Relaxed structures: AgLiZnS2

In AgLiZnS2, every Zn atom was replaced by Be, Mn or Cu. Each began in the structure of AgLiZnS2, and the atoms and the lattice relaxed within its symmetry.

AgLiMnS2 (I-4m2), held on the lattice of AgLiZnS2, spin-polarized, relaxed in PBEsol (VASP):
{"group": "I-4m2", "cell": {"a": 3.722, "c": 12.145}, "sites": [["Ag", "2a", 0, 0, 0], ["Li", "2c", 0, 0.5, 0.25], ["Mn", "2d", 0, 0.5, 0.75], ["S", "4e", 0, 0, 0.3683]]}
